Relaxed structures from a DFT study of As on W's site in WSe2 (P63/mmc)

They can include metastable forms and reference structures, such as a clean host or a free molecule. Learned potentials proposed many of the starting structures, and made any amorphous part.

A periodic cell (AsSe76W37, charge -3), relaxed in r2SCAN+rVV10:
114
Lattice="-11.5501 -8.5737 0 -13.2001 5.7158 0 -6.6001 0 -13.1509" pbc="T T T"
Se -16.343 -7.669 -11.588
Se -26.337 -1.935 -11.558
Se -11.604 0.924 -11.557
Se -8.404 0.903 -11.586
Se -24.728 -4.776 -11.528
Se -21.429 -4.768 -11.511
Se -14.875 -4.773 -11.506
Se -18.152 -4.698 -11.521
Se -23.073 -1.907 -11.527
Se -19.797 -1.869 -11.54
Se -16.509 -1.871 -11.542
Se -13.224 -1.921 -11.528
Se -9.939 -1.932 -11.532
Se -24.764 0.936 -11.53
Se -21.455 0.972 -11.529
Se -18.157 0.977 -11.529
Se -14.856 0.951 -11.535
Se -19.802 3.841 -11.519
Se -16.467 3.791 -11.534
As -18.147 -7.164 -9.86
W -14.721 -6.698 -9.865
W -26.372 -3.82 -9.865
W -23.081 -3.815 -9.865
W -13.213 -3.825 -9.865
W -19.813 -3.743 -9.866
W -16.495 -3.738 -9.865
W -24.732 -0.977 -9.865
W -11.579 -0.963 -9.865
W -8.313 -0.988 -9.865
W -21.435 -0.923 -9.865
W -18.152 -0.923 -9.865
W -14.868 -0.939 -9.865
W -23.125 1.891 -9.865
W -19.807 1.927 -9.865
W -16.489 1.901 -9.865
W -13.21 1.882 -9.864
W -10.023 1.885 -9.865
W -18.091 4.732 -9.864
Se -21.428 -4.768 -8.22
Se -14.875 -4.772 -8.224
Se -11.564 -4.78 -8.199
Se -18.152 -4.7 -8.212
Se -26.336 -1.935 -8.172
Se -23.073 -1.907 -8.203
Se -19.797 -1.87 -8.191
Se -16.509 -1.872 -8.188
Se -13.224 -1.921 -8.202
Se -9.939 -1.932 -8.197
Se -11.604 0.924 -8.173
Se -21.455 0.972 -8.2
Se -18.157 0.977 -8.2
Se -14.856 0.95 -8.194
Se -19.802 3.84 -8.21
Se -16.467 3.791 -8.196
Se -13.178 3.798 -8.201
Se -16.342 -7.669 -8.139
Se -8.405 0.902 -8.142
Se -18.149 -6.668 -4.963
Se -14.848 -6.666 -4.954
Se -11.549 -6.666 -4.951
Se -23.101 -3.807 -4.956
Se -19.8 -3.81 -4.963
Se -16.5 -3.812 -4.964
Se -13.198 -3.811 -4.955
Se -9.902 -3.811 -4.951
Se -21.452 -0.952 -4.952
Se -18.151 -0.953 -4.957
Se -14.848 -0.955 -4.953
Se -11.549 -0.955 -4.953
Se -8.249 -0.955 -4.955
Se -4.95 -0.952 -4.955
Se -19.801 1.906 -4.954
Se -16.5 1.906 -4.953
Se -13.2 1.906 -4.955
Se -9.9 1.908 -4.957
Se -14.85 4.766 -4.954
W -13.199 -7.619 -3.285
W -21.45 -4.76 -3.289
W -18.15 -4.761 -3.296
W -14.85 -4.759 -3.289
W -11.55 -4.762 -3.281
W -8.25 -4.762 -3.287
W -23.101 -1.904 -3.284
W -19.801 -1.907 -3.29
W -16.501 -1.909 -3.292
W -13.198 -1.908 -3.286
W -9.898 -1.907 -3.285
W -6.598 -1.907 -3.287
W -18.151 0.953 -3.288
W -14.849 0.953 -3.289
W -11.55 0.953 -3.29
W -8.249 0.954 -3.293
W -4.949 0.954 -3.291
W -16.5 3.813 -3.288
W -13.2 3.811 -3.289
Se -14.851 -6.665 -1.622
Se -11.55 -6.667 -1.613
Se -23.101 -3.811 -1.621
Se -19.798 -3.812 -1.624
Se -16.502 -3.811 -1.622
Se -13.2 -3.812 -1.614
Se -9.901 -3.811 -1.613
Se -6.599 -3.811 -1.618
Se -21.448 -0.952 -1.62
Se -18.149 -0.955 -1.625
Se -14.852 -0.954 -1.624
Se -11.549 -0.952 -1.62
Se -8.248 -0.95 -1.623
Se -4.949 -0.95 -1.622
Se -16.5 1.906 -1.623
Se -13.199 1.905 -1.622
Se -9.899 1.906 -1.626
Se -6.6 1.908 -1.627
Se -14.849 4.764 -1.621

A periodic cell (AsSe76W37, charge -2, atomic moments summing to 0.8 μB), relaxed in r2SCAN+rVV10:
114
Lattice="-11.5501 -8.5737 0 -13.2001 5.7158 0 -6.6001 0 -13.1509" pbc="T T T"
Se -16.369 -7.739 -11.576
Se -18.19 -4.59 -11.575
Se -24.722 -4.772 -11.526
Se -21.431 -4.779 -11.505
Se -14.868 -4.776 -11.521
Se -26.354 -1.923 -11.534
Se -23.081 -1.904 -11.527
Se -16.495 -1.862 -11.533
Se -13.217 -1.922 -11.528
Se -9.942 -1.926 -11.538
Se -19.81 -1.823 -11.545
Se -24.767 0.941 -11.528
Se -14.845 0.947 -11.535
Se -11.587 0.929 -11.537
Se -8.302 0.923 -11.49
Se -21.464 0.983 -11.527
Se -18.152 0.982 -11.527
Se -19.808 3.838 -11.505
Se -16.438 3.771 -11.549
W -14.782 -6.702 -9.862
As -17.656 -6.386 -9.863
W -26.369 -3.826 -9.862
W -23.081 -3.813 -9.863
W -13.214 -3.824 -9.862
W -19.836 -3.688 -9.863
W -16.495 -3.736 -9.863
W -24.73 -0.963 -9.862
W -11.578 -0.97 -9.863
W -8.318 -0.987 -9.863
W -21.45 -0.913 -9.863
W -18.148 -0.915 -9.863
W -14.848 -0.939 -9.862
W -23.134 1.902 -9.863
W -19.808 1.929 -9.863
W -16.475 1.901 -9.863
W -13.212 1.889 -9.863
W -9.961 1.863 -9.863
W -18.062 4.67 -9.863
Se -21.431 -4.779 -8.222
Se -14.868 -4.776 -8.203
Se -11.566 -4.775 -8.197
Se -18.19 -4.59 -8.151
Se -26.353 -1.923 -8.191
Se -23.08 -1.904 -8.199
Se -16.495 -1.862 -8.192
Se -13.217 -1.922 -8.197
Se -9.941 -1.926 -8.188
Se -19.809 -1.824 -8.181
Se -14.845 0.947 -8.19
Se -11.586 0.93 -8.188
Se -8.3 0.925 -8.236
Se -21.464 0.982 -8.199
Se -18.152 0.982 -8.199
Se -19.808 3.838 -8.221
Se -16.438 3.771 -8.176
Se -13.172 3.801 -8.199
Se -16.369 -7.739 -8.15
Se -18.149 -6.669 -4.959
Se -14.848 -6.669 -4.95
Se -23.101 -3.81 -4.951
Se -19.803 -3.81 -4.954
Se -16.499 -3.811 -4.953
Se -9.902 -3.812 -4.951
Se -21.452 -0.953 -4.951
Se -18.15 -0.952 -4.952
Se -14.849 -0.953 -4.95
Se -11.551 -0.953 -4.953
Se -8.25 -0.951 -4.961
Se -4.949 -0.952 -4.953
Se -19.8 1.906 -4.954
Se -16.5 1.907 -4.95
Se -13.201 1.908 -4.951
Se -9.899 1.905 -4.961
Se -11.551 -6.669 -4.946
Se -13.2 -3.812 -4.949
Se -14.85 4.766 -4.949
W -13.201 -7.621 -3.281
W -21.451 -4.764 -3.288
W -18.15 -4.762 -3.291
W -14.85 -4.764 -3.285
W -11.55 -4.763 -3.283
W -8.25 -4.763 -3.288
W -23.099 -1.906 -3.284
W -19.801 -1.905 -3.288
W -16.5 -1.907 -3.288
W -13.2 -1.906 -3.286
W -9.898 -1.904 -3.29
W -6.6 -1.904 -3.29
W -18.15 0.954 -3.288
W -14.849 0.954 -3.286
W -11.548 0.954 -3.291
W -8.25 0.952 -3.295
W -4.948 0.954 -3.289
W -16.499 3.812 -3.286
W -13.2 3.812 -3.286
Se -14.851 -6.669 -1.616
Se -11.55 -6.669 -1.615
Se -23.1 -3.812 -1.621
Se -19.8 -3.811 -1.625
Se -16.502 -3.812 -1.622
Se -13.201 -3.81 -1.619
Se -9.898 -3.809 -1.623
Se -6.6 -3.809 -1.624
Se -21.449 -0.952 -1.622
Se -18.15 -0.953 -1.624
Se -14.851 -0.952 -1.623
Se -11.548 -0.951 -1.625
Se -8.249 -0.951 -1.627
Se -4.951 -0.952 -1.623
Se -16.499 1.906 -1.623
Se -13.198 1.906 -1.622
Se -9.898 1.903 -1.627
Se -6.601 1.905 -1.628
Se -14.85 4.765 -1.615

A periodic cell (AsSe76W37, atomic moments summing to 0.9 μB), relaxed in r2SCAN+rVV10:
114
Lattice="-11.5501 -8.5737 0 -13.2001 5.7158 0 -6.6001 0 -13.1509" pbc="T T T"
Se -19.815 -1.779 -11.551
Se -11.608 0.941 -11.552
Se -16.418 3.774 -11.555
Se -16.374 -7.727 -11.541
Se -21.417 -4.762 -11.489
Se -24.716 -4.75 -11.527
Se -14.855 -4.747 -11.535
Se -18.206 -4.568 -11.539
Se -26.357 -1.9 -11.532
Se -23.083 -1.882 -11.53
Se -13.219 -1.904 -11.529
Se -9.964 -1.922 -11.548
Se -16.496 -1.848 -11.532
Se -8.333 0.925 -11.49
Se -24.766 0.956 -11.527
Se -21.465 1.007 -11.531
Se -18.152 1 -11.53
Se -14.844 0.96 -11.534
Se -19.803 3.871 -11.488
W -14.778 -6.65 -9.859
As -17.652 -6.363 -9.853
W -26.367 -3.812 -9.861
W -23.079 -3.787 -9.861
W -13.212 -3.804 -9.86
W -16.47 -3.727 -9.859
W -19.813 -3.631 -9.86
W -8.367 -0.967 -9.866
W -24.73 -0.945 -9.861
W -21.459 -0.886 -9.861
W -18.151 -0.892 -9.861
W -14.85 -0.926 -9.861
W -11.58 -0.949 -9.862
W -9.991 1.849 -9.863
W -23.131 1.917 -9.861
W -19.807 1.942 -9.862
W -16.479 1.911 -9.862
W -13.209 1.913 -9.862
W -18.015 4.698 -9.861
Se -16.37 -7.73 -8.175
Se -21.418 -4.764 -8.233
Se -11.565 -4.759 -8.194
Se -14.853 -4.746 -8.184
Se -18.204 -4.563 -8.176
Se -26.355 -1.902 -8.189
Se -23.083 -1.883 -8.192
Se -13.218 -1.903 -8.194
Se -9.961 -1.919 -8.178
Se -19.815 -1.778 -8.171
Se -16.495 -1.846 -8.189
Se -11.607 0.941 -8.174
Se -8.324 0.933 -8.248
Se -21.464 1.008 -8.192
Se -18.152 1.002 -8.193
Se -14.843 0.96 -8.19
Se -16.417 3.773 -8.167
Se -13.166 3.823 -8.197
Se -19.805 3.872 -8.238
Se -18.149 -6.669 -4.956
Se -19.8 -3.808 -4.953
Se -16.497 -3.811 -4.95
Se -18.149 -0.952 -4.95
Se -8.251 -0.953 -4.957
Se -4.949 -0.954 -4.95
Se -19.801 1.906 -4.951
Se -9.9 1.904 -4.957
Se -14.848 -6.669 -4.947
Se -11.551 -6.668 -4.945
Se -23.1 -3.81 -4.95
Se -13.199 -3.811 -4.946
Se -9.902 -3.811 -4.948
Se -21.452 -0.952 -4.948
Se -14.849 -0.953 -4.949
Se -11.551 -0.953 -4.95
Se -16.499 1.906 -4.948
Se -13.201 1.907 -4.949
Se -14.85 4.765 -4.946
W -13.2 -7.621 -3.28
W -21.449 -4.764 -3.29
W -18.149 -4.763 -3.29
W -14.85 -4.765 -3.284
W -11.55 -4.763 -3.281
W -8.25 -4.762 -3.286
W -23.099 -1.905 -3.284
W -19.8 -1.904 -3.288
W -16.499 -1.906 -3.287
W -13.2 -1.905 -3.285
W -9.899 -1.904 -3.288
W -6.601 -1.904 -3.289
W -18.15 0.953 -3.287
W -14.849 0.953 -3.286
W -11.549 0.954 -3.288
W -8.25 0.952 -3.293
W -4.949 0.953 -3.288
W -16.498 3.811 -3.285
W -13.2 3.811 -3.285
Se -14.851 -6.67 -1.618
Se -11.55 -6.669 -1.616
Se -23.098 -3.812 -1.623
Se -19.799 -3.811 -1.627
Se -16.5 -3.812 -1.623
Se -13.201 -3.809 -1.619
Se -9.899 -3.809 -1.622
Se -6.599 -3.809 -1.624
Se -21.449 -0.952 -1.623
Se -18.149 -0.953 -1.624
Se -14.851 -0.952 -1.623
Se -11.549 -0.951 -1.624
Se -8.25 -0.951 -1.626
Se -4.951 -0.953 -1.625
Se -16.5 1.905 -1.623
Se -13.199 1.906 -1.623
Se -9.898 1.904 -1.628
Se -6.602 1.905 -1.628
Se -14.85 4.763 -1.617

A periodic cell (AsSe76W37, charge +1), relaxed in r2SCAN+rVV10:
114
Lattice="-11.5501 -8.5737 0 -13.2001 5.7158 0 -6.6001 0 -13.1509" pbc="T T T"
Se -10.038 -1.981 -11.563
Se -19.873 -1.809 -11.559
Se -11.658 0.899 -11.561
Se -16.465 3.74 -11.576
Se -16.423 -7.754 -11.548
Se -24.76 -4.781 -11.534
Se -21.455 -4.816 -11.466
Se -14.906 -4.783 -11.543
Se -18.265 -4.602 -11.533
Se -26.409 -1.936 -11.531
Se -23.133 -1.926 -11.53
Se -16.559 -1.891 -11.538
Se -13.276 -1.944 -11.535
Se -24.816 0.911 -11.528
Se -14.902 0.927 -11.539
Se -8.402 0.861 -11.482
Se -21.517 0.966 -11.536
Se -18.211 0.967 -11.546
Se -19.856 3.849 -11.496
W -14.838 -6.676 -9.862
W -26.42 -3.858 -9.868
W -23.131 -3.825 -9.857
W -16.517 -3.773 -9.86
W -13.266 -3.845 -9.865
W -19.847 -3.647 -9.86
W -24.777 -0.986 -9.861
W -14.908 -0.966 -9.872
W -11.637 -0.989 -9.866
W -8.46 -1.016 -9.895
W -21.513 -0.929 -9.859
W -18.212 -0.919 -9.866
W -23.181 1.877 -9.862
W -19.859 1.901 -9.872
W -16.547 1.883 -9.874
W -13.257 1.883 -9.871
W -18.043 4.674 -9.877
As -17.719 -6.407 -9.813
W -10.079 1.788 -9.827
Se -6.663 -1.855 -8.269
Se -16.42 -7.771 -8.172
Se -21.458 -4.805 -8.229
Se -14.9 -4.78 -8.181
Se -11.615 -4.8 -8.195
Se -18.245 -4.591 -8.168
Se -10.018 -1.958 -8.173
Se -26.41 -1.943 -8.198
Se -23.133 -1.922 -8.186
Se -16.55 -1.877 -8.197
Se -13.278 -1.941 -8.2
Se -19.865 -1.806 -8.162
Se -14.907 0.928 -8.206
Se -11.699 0.89 -8.16
Se -8.453 0.869 -8.203
Se -21.509 0.975 -8.192
Se -18.21 0.975 -8.196
Se -16.471 3.736 -8.171
Se -13.219 3.787 -8.197
Se -18.149 -6.668 -4.969
Se -14.844 -6.667 -4.959
Se -11.549 -6.668 -4.954
Se -23.099 -3.809 -4.959
Se -19.8 -3.807 -4.963
Se -16.495 -3.809 -4.96
Se -13.197 -3.81 -4.955
Se -9.901 -3.812 -4.958
Se -21.451 -0.951 -4.958
Se -18.149 -0.952 -4.96
Se -14.848 -0.952 -4.958
Se -11.552 -0.952 -4.959
Se -8.251 -0.954 -4.969
Se -4.948 -0.954 -4.965
Se -19.801 1.907 -4.964
Se -16.499 1.905 -4.96
Se -13.201 1.908 -4.958
Se -9.903 1.905 -4.968
Se -14.847 4.766 -4.957
W -13.199 -7.621 -3.292
W -21.448 -4.763 -3.3
W -18.147 -4.762 -3.302
W -14.847 -4.763 -3.295
W -11.549 -4.763 -3.291
W -8.248 -4.762 -3.297
W -23.097 -1.904 -3.293
W -19.798 -1.903 -3.298
W -16.499 -1.904 -3.296
W -13.199 -1.904 -3.294
W -9.898 -1.904 -3.299
W -6.6 -1.904 -3.302
W -18.15 0.954 -3.299
W -14.849 0.954 -3.296
W -11.549 0.955 -3.298
W -8.25 0.951 -3.307
W -4.948 0.954 -3.302
W -16.498 3.812 -3.298
W -13.198 3.812 -3.295
Se -14.852 -6.67 -1.632
Se -11.548 -6.669 -1.627
Se -23.095 -3.811 -1.632
Se -19.797 -3.811 -1.639
Se -16.499 -3.812 -1.634
Se -13.2 -3.809 -1.629
Se -9.897 -3.808 -1.632
Se -6.599 -3.808 -1.637
Se -21.447 -0.951 -1.632
Se -18.149 -0.952 -1.635
Se -14.851 -0.952 -1.633
Se -11.547 -0.951 -1.635
Se -8.249 -0.95 -1.64
Se -4.951 -0.952 -1.641
Se -16.501 1.905 -1.637
Se -13.199 1.907 -1.633
Se -9.896 1.904 -1.641
Se -6.602 1.905 -1.643
Se -14.851 4.763 -1.63

A periodic cell (AsSe36W17, charge +1), relaxed in r2SCAN+rVV10:
54
Lattice="9.9001 0 0 4.95 8.5737 0 0 0 13.1509" pbc="T T T"
Se 4.923 0.947 1.532
Se 3.281 3.812 1.62
Se 6.632 3.807 1.644
Se 9.861 3.934 1.638
Se 4.939 6.667 1.631
Se 8.263 6.723 1.593
Se 11.512 6.683 1.568
Se 1.685 0.91 1.65
Se 8.159 0.918 1.657
W 3.387 1.895 3.281
W 6.438 1.855 3.281
As 9.963 1.944 3.302
W 4.944 4.745 3.28
W 11.591 4.835 3.284
W 8.254 4.891 3.282
W 13.111 7.529 3.274
W 6.631 7.592 3.282
W 9.9 7.668 3.282
Se 1.69 0.904 4.922
Se 8.164 0.924 4.897
Se 3.284 3.814 4.945
Se 6.632 3.805 4.915
Se 9.863 3.939 4.939
Se 4.937 6.666 4.928
Se 4.925 0.945 5.032
Se 8.263 6.721 4.971
Se 11.517 6.687 4.995
Se 3.293 1.905 8.206
Se 6.596 1.903 8.203
Se 9.893 1.905 8.203
Se 4.947 4.764 8.206
Se 8.245 4.764 8.204
Se 11.545 4.762 8.203
Se 6.593 7.622 8.205
Se 9.894 7.622 8.21
Se 13.196 7.624 8.203
W 1.646 0.959 9.866
W 4.949 0.962 9.867
W 8.248 0.958 9.866
W 3.298 3.816 9.866
W 6.602 3.815 9.866
W 9.899 3.817 9.865
W 4.949 6.676 9.867
W 8.245 6.673 9.866
W 11.553 6.674 9.865
Se 3.29 1.907 11.527
Se 6.596 1.906 11.528
Se 9.892 1.908 11.528
Se 4.945 4.765 11.526
Se 8.245 4.765 11.527
Se 11.544 4.765 11.525
Se 6.593 7.625 11.528
Se 9.895 7.622 11.521
Se 13.193 7.624 11.529

A periodic cell (AsSe36W17, charge +1), relaxed in r2SCAN+rVV10:
54
Lattice="9.9001 0 0 4.95 8.5737 0 0 0 13.1509" pbc="T T T"
Se 4.96 0.97 1.484
Se 11.554 6.772 1.546
Se 1.723 0.998 1.643
Se 8.16 0.988 1.638
Se 3.246 3.83 1.625
Se 6.648 3.842 1.621
Se 9.882 3.979 1.604
Se 4.949 6.673 1.604
Se 8.244 6.794 1.555
W 11.535 4.935 3.239
W 8.264 4.958 3.233
W 3.446 1.851 3.259
W 6.445 1.88 3.262
W 4.944 4.745 3.258
W 6.59 7.625 3.272
W 13.181 7.599 3.272
W 9.91 7.707 3.258
As 9.883 1.617 3.379
Se 3.237 3.833 4.879
Se 6.662 3.845 4.878
Se 9.885 3.957 4.867
Se 4.95 6.659 4.931
Se 1.778 0.948 4.959
Se 8.115 0.947 4.967
Se 4.961 0.966 5.039
Se 11.542 6.748 4.969
Se 8.261 6.76 4.956
Se 3.312 1.907 8.195
Se 6.612 1.906 8.196
Se 9.912 1.911 8.19
Se 4.962 4.761 8.195
Se 8.261 4.765 8.192
Se 11.561 4.764 8.191
Se 6.609 7.622 8.195
Se 9.912 7.623 8.199
Se 13.215 7.622 8.194
W 1.664 0.961 9.854
W 4.966 0.962 9.857
W 8.269 0.96 9.852
W 3.314 3.817 9.856
W 6.618 3.817 9.857
W 9.916 3.821 9.854
W 4.967 6.673 9.856
W 8.263 6.674 9.855
W 11.57 6.674 9.854
Se 3.307 1.906 11.517
Se 6.615 1.906 11.516
Se 9.91 1.911 11.515
Se 4.96 4.763 11.517
Se 8.262 4.768 11.517
Se 11.56 4.767 11.517
Se 6.608 7.628 11.516
Se 9.912 7.623 11.51
Se 13.214 7.627 11.515

A periodic cell (AsSe36W17, atomic moments summing to 0.8 μB), relaxed in r2SCAN+rVV10:
54
Lattice="9.9001 0 0 4.95 8.5737 0 0 0 13.1509" pbc="T T T"
Se 4.969 0.957 1.531
Se 3.286 3.816 1.635
Se 6.647 3.828 1.646
Se 9.898 3.955 1.64
Se 4.969 6.663 1.63
Se 8.291 6.73 1.588
Se 11.553 6.717 1.575
Se 1.721 0.917 1.651
Se 8.216 0.944 1.677
W 3.416 1.869 3.276
W 6.492 1.881 3.28
As 9.959 1.976 3.292
W 4.955 4.749 3.28
W 8.261 4.9 3.285
W 11.581 4.873 3.283
W 6.646 7.585 3.278
W 13.173 7.559 3.283
W 9.92 7.674 3.28
Se 1.725 0.916 4.904
Se 8.195 0.938 4.902
Se 3.289 3.811 4.926
Se 6.643 3.826 4.918
Se 9.896 3.956 4.929
Se 4.971 6.66 4.934
Se 4.965 0.957 5.024
Se 8.29 6.736 4.973
Se 11.552 6.717 4.989
Se 3.298 1.898 8.19
Se 6.601 1.897 8.188
Se 9.899 1.9 8.189
Se 4.949 4.756 8.191
Se 8.251 4.757 8.189
Se 11.549 4.757 8.188
Se 6.598 7.616 8.19
Se 9.901 7.618 8.193
Se 13.2 7.618 8.188
W 8.256 0.953 9.85
W 6.607 3.809 9.85
W 9.906 3.812 9.85
W 8.254 6.669 9.85
W 11.559 6.669 9.85
W 1.655 0.953 9.85
W 4.956 0.957 9.851
W 3.304 3.809 9.85
W 4.955 6.67 9.85
Se 3.296 1.899 11.512
Se 6.602 1.899 11.512
Se 9.898 1.901 11.511
Se 4.949 4.757 11.509
Se 8.249 4.758 11.509
Se 11.549 4.758 11.51
Se 6.598 7.617 11.512
Se 9.901 7.616 11.507
Se 13.199 7.619 11.512

A periodic cell (AsSe36W17, charge +1), relaxed in HSE06:
54
Lattice="9.9001 0 0 4.95 8.5737 0 0 0 13.1509" pbc="T T T"
Se 1.745 0.832 1.618
Se 4.942 0.941 1.599
Se 3.304 3.812 1.62
Se 9.815 3.944 1.626
Se 11.502 6.635 1.588
Se 4.951 6.689 1.647
Se 8.292 6.701 1.561
Se 8.187 0.886 1.671
Se 6.621 3.783 1.673
W 13.087 7.569 3.238
W 6.5 1.839 3.321
W 3.34 1.915 3.286
As 10.415 2.204 3.299
W 4.95 4.761 3.285
W 11.574 4.788 3.289
W 8.218 4.899 3.287
W 6.701 7.528 3.287
W 9.884 7.615 3.285
Se 8.173 0.936 4.876
Se 6.617 3.802 4.922
Se 4.931 6.705 4.892
Se 1.735 0.814 4.96
Se 4.905 0.933 4.982
Se 3.303 3.819 4.953
Se 9.839 3.963 4.963
Se 8.297 6.696 5.011
Se 11.536 6.675 4.966
Se 3.289 1.899 8.21
Se 6.591 1.894 8.205
Se 9.887 1.897 8.208
Se 4.94 4.758 8.211
Se 8.241 4.756 8.21
Se 11.539 4.755 8.209
Se 6.587 7.614 8.212
Se 9.891 7.616 8.214
Se 13.19 7.617 8.208
W 1.644 0.953 9.858
W 4.947 0.955 9.859
W 8.244 0.951 9.859
W 3.295 3.809 9.859
W 6.596 3.806 9.856
W 9.896 3.808 9.858
W 4.943 6.67 9.861
W 8.244 6.667 9.859
W 11.549 6.667 9.858
Se 3.287 1.899 11.508
Se 6.592 1.899 11.509
Se 9.887 1.898 11.509
Se 4.941 4.757 11.506
Se 8.238 4.755 11.505
Se 11.54 4.756 11.507
Se 6.589 7.617 11.507
Se 9.891 7.615 11.504
Se 13.186 7.618 11.512

A periodic cell (AsSe36W17, net moment 1 μB), relaxed in HSE06:
54
Lattice="9.9001 0 0 4.95 8.5737 0 0 0 13.1509" pbc="T T T"
Se 1.734 0.831 1.614
Se 4.929 0.941 1.594
Se 3.288 3.807 1.624
Se 9.831 3.952 1.618
Se 8.287 6.696 1.584
Se 11.523 6.66 1.599
Se 8.192 0.917 1.677
Se 6.612 3.797 1.664
Se 4.942 6.681 1.661
W 6.513 1.844 3.284
W 3.339 1.899 3.286
As 10.388 2.19 3.295
W 4.936 4.75 3.285
W 11.559 4.797 3.288
W 8.229 4.876 3.288
W 6.681 7.547 3.285
W 9.891 7.621 3.285
W 13.107 7.577 3.279
Se 8.202 0.925 4.873
Se 3.29 3.808 4.948
Se 6.611 3.795 4.907
Se 4.939 6.684 4.905
Se 1.742 0.827 4.963
Se 4.931 0.939 4.974
Se 9.834 3.956 4.965
Se 8.288 6.697 4.988
Se 11.528 6.665 4.969
Se 3.29 1.9 8.209
Se 6.592 1.897 8.204
Se 9.889 1.898 8.206
Se 4.941 4.758 8.208
Se 8.24 4.756 8.209
Se 11.54 4.756 8.208
Se 6.588 7.615 8.21
Se 9.892 7.617 8.211
Se 13.19 7.618 8.205
W 1.644 0.952 9.859
W 4.947 0.955 9.859
W 8.244 0.95 9.859
W 3.295 3.809 9.859
W 6.595 3.806 9.858
W 9.895 3.808 9.858
W 4.942 6.669 9.859
W 8.244 6.667 9.859
W 11.549 6.667 9.858
Se 3.289 1.9 11.509
Se 6.592 1.897 11.513
Se 9.888 1.899 11.511
Se 4.941 4.757 11.509
Se 8.239 4.756 11.507
Se 11.54 4.757 11.508
Se 6.589 7.616 11.508
Se 9.892 7.616 11.506
Se 13.189 7.617 11.513

A periodic cell (AsSe36W17, charge -1), relaxed in HSE06:
54
Lattice="9.9001 0 0 4.95 8.5737 0 0 0 13.1509" pbc="T T T"
Se 1.742 0.825 1.609
Se 4.94 0.942 1.594
Se 3.272 3.799 1.634
Se 9.833 3.964 1.61
Se 8.281 6.694 1.594
Se 11.532 6.671 1.605
Se 8.216 0.932 1.702
Se 6.6 3.802 1.663
Se 4.94 6.668 1.66
W 3.343 1.873 3.285
W 6.526 1.859 3.285
As 10.391 2.196 3.283
W 4.926 4.745 3.286
W 11.536 4.812 3.287
W 8.217 4.865 3.288
W 6.664 7.539 3.286
W 9.893 7.625 3.286
W 13.133 7.581 3.286
Se 8.22 0.932 4.864
Se 3.272 3.797 4.937
Se 6.6 3.8 4.909
Se 4.939 6.667 4.912
Se 1.746 0.824 4.961
Se 4.94 0.941 4.976
Se 9.833 3.962 4.966
Se 8.282 6.694 4.978
Se 11.533 6.672 4.966
Se 3.29 1.9 8.207
Se 6.592 1.897 8.202
Se 9.889 1.899 8.205
Se 4.941 4.757 8.207
Se 8.239 4.756 8.207
Se 11.54 4.756 8.207
Se 6.588 7.614 8.208
Se 9.892 7.618 8.209
Se 13.189 7.619 8.201
W 1.644 0.951 9.858
W 4.947 0.955 9.859
W 8.244 0.95 9.858
W 3.294 3.808 9.858
W 6.595 3.805 9.858
W 9.895 3.809 9.858
W 4.942 6.669 9.858
W 8.244 6.667 9.858
W 11.549 6.667 9.857
Se 3.289 1.899 11.51
Se 6.593 1.896 11.515
Se 9.889 1.899 11.512
Se 4.941 4.757 11.51
Se 8.239 4.756 11.508
Se 11.541 4.757 11.509
Se 6.589 7.615 11.509
Se 9.893 7.615 11.508
Se 13.189 7.618 11.514

A periodic cell (AsSe36W17, charge -2, net moment 1 μB), relaxed in HSE06:
54
Lattice="9.9001 0 0 4.95 8.5737 0 0 0 13.1509" pbc="T T T"
Se 1.752 0.846 1.576
Se 4.952 0.946 1.596
Se 3.277 3.802 1.641
Se 9.857 3.963 1.576
Se 8.279 6.694 1.602
Se 11.541 6.681 1.609
Se 8.211 0.931 1.67
Se 6.604 3.804 1.661
Se 4.944 6.672 1.66
W 3.348 1.869 3.284
W 6.533 1.873 3.284
As 10.378 2.188 3.284
W 4.93 4.748 3.285
W 11.534 4.817 3.285
W 8.227 4.853 3.284
W 6.659 7.554 3.285
W 9.902 7.631 3.285
W 13.146 7.582 3.287
Se 8.212 0.927 4.902
Se 3.277 3.801 4.928
Se 6.605 3.804 4.908
Se 4.944 6.671 4.911
Se 1.754 0.846 4.99
Se 4.953 0.945 4.972
Se 9.855 3.96 4.995
Se 8.28 6.691 4.967
Se 11.541 6.68 4.962
Se 3.297 1.904 8.207
Se 6.599 1.9 8.202
Se 9.895 1.903 8.205
Se 4.946 4.762 8.206
Se 8.245 4.76 8.208
Se 11.546 4.761 8.207
Se 6.593 7.618 8.208
Se 9.897 7.622 8.209
Se 13.196 7.623 8.201
W 1.651 0.956 9.859
W 4.954 0.959 9.861
W 8.251 0.955 9.859
W 3.301 3.813 9.859
W 6.601 3.809 9.859
W 9.901 3.814 9.86
W 4.947 6.673 9.86
W 8.25 6.671 9.859
W 11.556 6.672 9.858
Se 3.295 1.903 11.512
Se 6.6 1.9 11.518
Se 9.895 1.903 11.514
Se 4.947 4.76 11.512
Se 8.244 4.76 11.51
Se 11.547 4.761 11.511
Se 6.595 7.619 11.511
Se 9.899 7.619 11.51
Se 13.195 7.623 11.517
